Relaxed structures from a DFT study of ZnO (P63mc) with Sn on 1.39% of the Zn sites (5.9×10²⁰ cm⁻³); periodic array of neutral dopants, at the undoped r2SCAN lattice

They can include metastable forms, forms that only their symmetry keeps from distorting, and reference structures, such as a clean host or a free molecule. Many lattices were held, and may come from another functional.

A doped cell (72 O, 1 Sn and 71 Zn atoms), relaxed in r2SCAN on the undoped crystal's lattice:
144
Lattice="-9.7064 -5.604 0 -9.7064 5.604 0 0 0 -15.6349" pbc="T T T"
Zn -12.98 -3.689 -15.628
Zn -9.668 -3.689 -15.628
Zn -17.735 -0.924 -15.628
Zn -14.56 -0.934 -15.633
Zn -8.089 -0.934 -15.633
Zn -4.913 -0.924 -15.628
Sn -1.618 -0.934 -15.604
Zn -12.963 1.812 -15.628
Zn -9.685 1.812 -15.628
O -12.938 -3.73 -13.655
O -9.711 -3.73 -13.655
O -6.479 -3.74 -13.657
O -14.56 -0.934 -13.658
O -11.324 -0.925 -13.657
O -8.089 -0.934 -13.658
O -4.856 -0.94 -13.655
O -12.949 1.869 -13.655
O -9.699 1.869 -13.655
O -6.463 1.864 -13.657
O -8.086 4.664 -13.655
O -1.618 -0.934 -13.48
Zn -8.094 -4.673 -13.021
Zn -11.324 -4.607 -12.952
Zn -12.941 -1.856 -13.024
Zn -9.707 -1.856 -13.024
Zn -6.481 -1.875 -13.024
Zn -3.29 -1.9 -12.952
Zn -14.57 0.929 -13.024
Zn -11.324 0.941 -13.021
Zn -8.078 0.929 -13.024
Zn -4.848 0.931 -13.021
Zn -9.651 3.704 -12.952
Zn -6.461 3.729 -13.024
O -16.176 -1.867 -11.051
O -12.943 -1.867 -11.051
O -9.705 -1.867 -11.051
O -6.472 -1.867 -11.051
O -14.56 0.933 -11.051
O -8.089 0.933 -11.051
O -11.324 -4.654 -10.998
O -8.089 -4.67 -11.047
O -3.249 -1.876 -10.998
O -11.324 0.934 -11.047
O -4.853 0.934 -11.047
O -9.693 3.728 -10.998
Zn -12.956 -3.726 -10.402
Zn -9.693 -3.726 -10.402
Zn -6.468 -3.734 -10.425
Zn -17.78 -0.927 -10.402
Zn -14.56 -0.934 -10.423
Zn -11.324 -0.937 -10.425
Zn -8.089 -0.934 -10.423
Zn -4.868 -0.927 -10.402
Zn -1.618 -0.934 -10.412
Zn -12.944 1.851 -10.402
Zn -9.705 1.851 -10.402
Zn -6.474 1.87 -10.425
O -6.47 -3.735 -8.451
O -11.324 -0.936 -8.451
O -6.472 1.869 -8.451
O -12.946 -3.732 -8.431
O -9.703 -3.732 -8.431
O -17.79 -0.933 -8.431
O -14.56 -0.934 -8.449
O -8.089 -0.934 -8.449
O -4.859 -0.933 -8.431
O -1.618 -0.934 -8.432
O -12.944 1.863 -8.431
O -9.704 1.863 -8.431
Zn -11.324 -4.667 -7.819
Zn -8.083 -4.667 -7.819
Zn -12.941 -1.86 -7.819
Zn -9.707 -1.86 -7.819
Zn -6.478 -1.873 -7.819
Zn -3.238 -1.87 -7.819
Zn -14.567 0.93 -7.819
Zn -11.324 0.927 -7.819
Zn -8.081 0.93 -7.819
Zn -4.859 0.937 -7.819
Zn -9.703 3.734 -7.819
Zn -6.464 3.731 -7.819
O -11.324 -4.665 -5.836
O -8.083 -4.666 -5.847
O -12.942 -1.86 -5.845
O -9.707 -1.86 -5.845
O -6.478 -1.873 -5.845
O -3.24 -1.871 -5.836
O -14.567 0.93 -5.845
O -11.324 0.927 -5.847
O -8.081 0.93 -5.845
O -4.859 0.938 -5.847
O -9.702 3.733 -5.836
O -6.464 3.731 -5.845
Zn -12.952 -3.727 -5.237
Zn -9.696 -3.727 -5.237
Zn -6.469 -3.735 -5.212
Zn -17.782 -0.929 -5.237
Zn -14.56 -0.934 -5.215
Zn -11.324 -0.936 -5.212
Zn -8.089 -0.934 -5.215
Zn -4.866 -0.929 -5.237
Zn -1.618 -0.934 -5.238
Zn -12.944 1.855 -5.237
Zn -9.704 1.855 -5.237
Zn -6.473 1.869 -5.212
O -9.689 -3.726 -3.257
O -17.777 -0.924 -3.257
O -4.871 -0.924 -3.257
O -12.942 1.848 -3.257
O -9.707 1.848 -3.257
O -3.253 1.878 -3.257
O -6.468 -3.734 -3.236
O -14.56 -0.934 -3.24
O -11.324 -0.938 -3.236
O -8.089 -0.934 -3.24
O -1.618 -0.934 -3.239
O -6.474 1.87 -3.236
Zn -11.324 -4.639 -2.707
Zn -3.263 -1.884 -2.707
Zn -9.679 3.72 -2.707
Zn -8.084 -4.668 -2.616
Zn -16.172 -1.869 -2.616
Zn -12.944 -1.863 -2.616
Zn -9.704 -1.863 -2.616
Zn -6.476 -1.869 -2.616
Zn -14.563 0.93 -2.616
Zn -11.324 0.929 -2.616
Zn -8.086 0.93 -2.616
Zn -4.857 0.936 -2.616
O -11.324 -4.572 -0.696
O -3.32 -1.917 -0.696
O -9.622 3.687 -0.696
O -8.092 -4.672 -0.632
O -16.159 -1.877 -0.636
O -6.49 -1.877 -0.636
O -12.943 -1.847 -0.636
O -9.705 -1.847 -0.636
O -14.577 0.923 -0.636
O -11.324 0.938 -0.632
O -8.071 0.923 -0.636
O -4.85 0.932 -0.632
Zn -6.472 -3.737 -0.001
Zn -11.324 -0.933 -0.001
Zn -6.47 1.867 -0.001
